Relaxed structures: SnGe5Se5Te

In SnGe5Se5Te, one Sn atom in 4 was replaced by In or Bi. All runs used one cell of 48 atoms, in which the atoms and the lattice relaxed.

SnGe5Se5Te (P3m1), relaxed in PBEsol:
{"group": "P3m1", "cell": {"a": 3.997, "c": 20.263}, "sites": [["Ge", "1a", 0, 0, 0.3251], ["Ge", "1a", 0, 0, 0.8266], ["Ge", "1b", "1/3", "2/3", 0.0061], ["Ge", "1b", "1/3", "2/3", 0.4841], ["Ge", "1c", "2/3", "1/3", 0.1655], ["Se", "1a", 0, 0, 0.0986], ["Se", "1a", 0, 0, 0.5758], ["Se", "1b", "1/3", "2/3", 0.2579], ["Se", "1b", "1/3", "2/3", 0.7601], ["Se", "1c", "2/3", "1/3", 0.4171], ["Sn", "1c", "2/3", "1/3", 0.6554], ["Te", "1c", "2/3", "1/3", 0.9277]]}

In substituting for Sn in SnGe5Se5Te (P3m1), 1 in 4, relaxed in r2SCAN:
{"group": "P3m1", "cell": {"a": 7.977, "c": 21.832}, "sites": [["Ge", "1a", 0, 0, 0.8371], ["Ge", "1b", "1/3", "2/3", 0.5155], ["Ge", "1b", "1/3", "2/3", 0.9988], ["Ge", "1c", "2/3", "1/3", 0.1755], ["Ge", "1c", "2/3", "1/3", 0.6771], ["Ge", "3d", 0.1668, 0.3335, 0.6781], ["Ge", "3d", 0.1671, 0.3341, 0.1755], ["Ge", "3d", 0.3331, 0.1665, 0.9984], ["Ge", "3d", 0.3343, 0.1671, 0.5212], ["Ge", "3d", 0.5002, 0.0003, 0.8372], ["In", "1a", 0, 0, 0.3433], ["Se", "1a", 0, 0, 0.5809], ["Se", "1b", "1/3", "2/3", 0.235], ["Se", "1b", "1/3", "2/3", 0.7381], ["Se", "1c", "2/3", "1/3", 0.4233], ["Se", "1c", "2/3", "1/3", 0.8969], ["Se", "3d", 0.0002, 0.5001, 0.5802], ["Se", "3d", 0.1664, 0.3327, 0.8969], ["Se", "3d", 0.1676, 0.3351, 0.4219], ["Se", "3d", 0.3325, 0.1663, 0.2344], ["Se", "3d", 0.3339, 0.167, 0.7379], ["Sn", "3d", 0.002, 0.501, 0.3531], ["Te", "1a", 0, 0, 0.0683], ["Te", "3d", 0.5001, 0.0002, 0.0685]]}

In substituting for Sn in SnGe5Se5Te (P3m1), 1 in 4, relaxed in PBEsol (doubtful: it relaxed to a cell whose proportions differ from the given one's by over 8%):
{"group": "P3m1", "cell": {"a": 7.987, "c": 20.171}, "sites": [["Ge", "1a", 0, 0, 0.8328], ["Ge", "1b", "1/3", "2/3", 0.5092], ["Ge", "1b", "1/3", "2/3", 0.993], ["Ge", "1c", "2/3", "1/3", 0.1727], ["Ge", "1c", "2/3", "1/3", 0.6716], ["Ge", "3d", 0.0001, 0.5, 0.8337], ["Ge", "3d", 0.1663, 0.3326, 0.6746], ["Ge", "3d", 0.1665, 0.3329, 0.1735], ["Ge", "3d", 0.3334, 0.1667, 0.9934], ["Ge", "3d", 0.3355, 0.1678, 0.5168], ["In", "1a", 0, 0, 0.3406], ["Se", "1a", 0, 0, 0.584], ["Se", "1b", "1/3", "2/3", 0.2414], ["Se", "1b", "1/3", "2/3", 0.7427], ["Se", "1c", "2/3", "1/3", 0.4257], ["Se", "1c", "2/3", "1/3", 0.9018], ["Se", "3d", 0.1668, 0.3335, 0.9014], ["Se", "3d", 0.1685, 0.337, 0.4258], ["Se", "3d", 0.3328, 0.1664, 0.7425], ["Se", "3d", 0.3338, 0.1669, 0.2402], ["Se", "3d", 0.5008, 0.0017, 0.5841], ["Sn", "3d", 0.0015, 0.5008, 0.346], ["Te", "1a", 0, 0, 0.0725], ["Te", "3d", 0.0003, 0.5001, 0.0721]]}

In substituting for Sn in SnGe5Se5Te (P3m1), 1 in 4, relaxed in HSE06:
{"group": "P3m1", "cell": {"a": 7.977, "c": 21.409}, "sites": [["Ge", "1a", 0, 0, 0.8366], ["Ge", "1b", "1/3", "2/3", 0.5137], ["Ge", "1b", "1/3", "2/3", 0.9969], ["Ge", "1c", "2/3", "1/3", 0.175], ["Ge", "1c", "2/3", "1/3", 0.6768], ["Ge", "3d", 0.0001, 0.5001, 0.837], ["Ge", "3d", 0.1666, 0.3332, 0.6779], ["Ge", "3d", 0.1672, 0.3344, 0.1741], ["Ge", "3d", 0.3333, 0.1666, 0.997], ["Ge", "3d", 0.3344, 0.1672, 0.52], ["In", "1a", 0, 0, 0.342], ["Se", "1a", 0, 0, 0.5818], ["Se", "1b", "1/3", "2/3", 0.2359], ["Se", "1b", "1/3", "2/3", 0.7401], ["Se", "1c", "2/3", "1/3", 0.4235], ["Se", "1c", "2/3", "1/3", 0.8989], ["Se", "3d", 0.1664, 0.3328, 0.8989], ["Se", "3d", 0.1682, 0.3365, 0.4223], ["Se", "3d", 0.3318, 0.1659, 0.2352], ["Se", "3d", 0.3335, 0.1667, 0.7398], ["Se", "3d", 0.5003, 0.0006, 0.5807], ["Sn", "3d", 0.0019, 0.5009, 0.3509], ["Te", "1a", 0, 0, 0.0692], ["Te", "3d", 0.5, 0, 0.0693]]}

Bi substituting for Sn in SnGe5Se5Te (P3m1), 1 in 4, relaxed in r2SCAN:
{"group": "P3m1", "cell": {"a": 8.017, "c": 21.771}, "sites": [["Bi", "1a", 0, 0, 0.3477], ["Ge", "1a", 0, 0, 0.8397], ["Ge", "1b", "1/3", "2/3", 0.5214], ["Ge", "1b", "1/3", "2/3", 0.9999], ["Ge", "1c", "2/3", "1/3", 0.1766], ["Ge", "1c", "2/3", "1/3", 0.6803], ["Ge", "3d", 0.0002, 0.5001, 0.8395], ["Ge", "3d", 0.1665, 0.3331, 0.6801], ["Ge", "3d", 0.1675, 0.335, 0.1739], ["Ge", "3d", 0.3333, 0.1667, 0.52], ["Ge", "3d", 0.3334, 0.1667, 0.9991], ["Se", "1a", 0, 0, 0.5793], ["Se", "1b", "1/3", "2/3", 0.2329], ["Se", "1b", "1/3", "2/3", 0.7394], ["Se", "1c", "2/3", "1/3", 0.4176], ["Se", "1c", "2/3", "1/3", 0.8986], ["Se", "3d", 0, 0.5, 0.5795], ["Se", "3d", 0.1666, 0.3333, 0.8991], ["Se", "3d", 0.1685, 0.3369, 0.4182], ["Se", "3d", 0.3288, 0.1644, 0.2345], ["Se", "3d", 0.3332, 0.1666, 0.7396], ["Sn", "3d", 0.5014, 0.0029, 0.3458], ["Te", "1a", 0, 0, 0.0689], ["Te", "3d", 0.5004, 0.0008, 0.0699]]}

Bi substituting for Sn in SnGe5Se5Te (P3m1), 1 in 4, relaxed in PBEsol:
{"group": "P3m1", "cell": {"a": 7.997, "c": 20.346}, "sites": [["Bi", "1a", 0, 0, 0.3449], ["Ge", "1a", 0, 0, 0.8351], ["Ge", "1b", "1/3", "2/3", 0.5188], ["Ge", "1b", "1/3", "2/3", 0.9934], ["Ge", "1c", "2/3", "1/3", 0.1714], ["Ge", "1c", "2/3", "1/3", 0.6761], ["Ge", "3d", 0.1665, 0.3331, 0.6759], ["Ge", "3d", 0.1676, 0.3353, 0.1719], ["Ge", "3d", 0.3325, 0.1663, 0.9935], ["Ge", "3d", 0.3334, 0.1667, 0.5162], ["Ge", "3d", 0.5001, 0.0002, 0.835], ["Se", "1a", 0, 0, 0.583], ["Se", "1b", "1/3", "2/3", 0.2389], ["Se", "1b", "1/3", "2/3", 0.7427], ["Se", "1c", "2/3", "1/3", 0.4237], ["Se", "1c", "2/3", "1/3", 0.9016], ["Se", "3d", 0.0003, 0.5001, 0.5832], ["Se", "3d", 0.1666, 0.3333, 0.902], ["Se", "3d", 0.1683, 0.3366, 0.4243], ["Se", "3d", 0.3308, 0.1654, 0.2393], ["Se", "3d", 0.3334, 0.1667, 0.7427], ["Sn", "3d", 0.501, 0.002, 0.3432], ["Te", "1a", 0, 0, 0.0718], ["Te", "3d", 0.5002, 0.0004, 0.0723]]}

Bi substituting for Sn in SnGe5Se5Te (P3m1), 1 in 4, relaxed in HSE06:
{"group": "P3m1", "cell": {"a": 8.016, "c": 21.336}, "sites": [["Bi", "1a", 0, 0, 0.3461], ["Ge", "1a", 0, 0, 0.8385], ["Ge", "1b", "1/3", "2/3", 0.5197], ["Ge", "1b", "1/3", "2/3", 0.9979], ["Ge", "1c", "2/3", "1/3", 0.1749], ["Ge", "1c", "2/3", "1/3", 0.6791], ["Ge", "3d", 0.1669, 0.3337, 0.679], ["Ge", "3d", 0.1679, 0.3358, 0.1734], ["Ge", "3d", 0.3323, 0.1661, 0.5187], ["Ge", "3d", 0.3326, 0.1663, 0.9976], ["Ge", "3d", 0.5002, 0.0004, 0.8385], ["Se", "1a", 0, 0, 0.58], ["Se", "1b", "1/3", "2/3", 0.2349], ["Se", "1b", "1/3", "2/3", 0.7403], ["Se", "1c", "2/3", "1/3", 0.4194], ["Se", "1c", "2/3", "1/3", 0.8999], ["Se", "3d", 0.1666, 0.3332, 0.9003], ["Se", "3d", 0.1679, 0.3358, 0.42], ["Se", "3d", 0.3295, 0.1648, 0.2357], ["Se", "3d", 0.3331, 0.1666, 0.7405], ["Se", "3d", 0.5, 0, 0.5802], ["Sn", "3d", 0.5017, 0.0034, 0.3455], ["Te", "1a", 0, 0, 0.0702], ["Te", "3d", 0.5003, 0.0006, 0.0705]]}
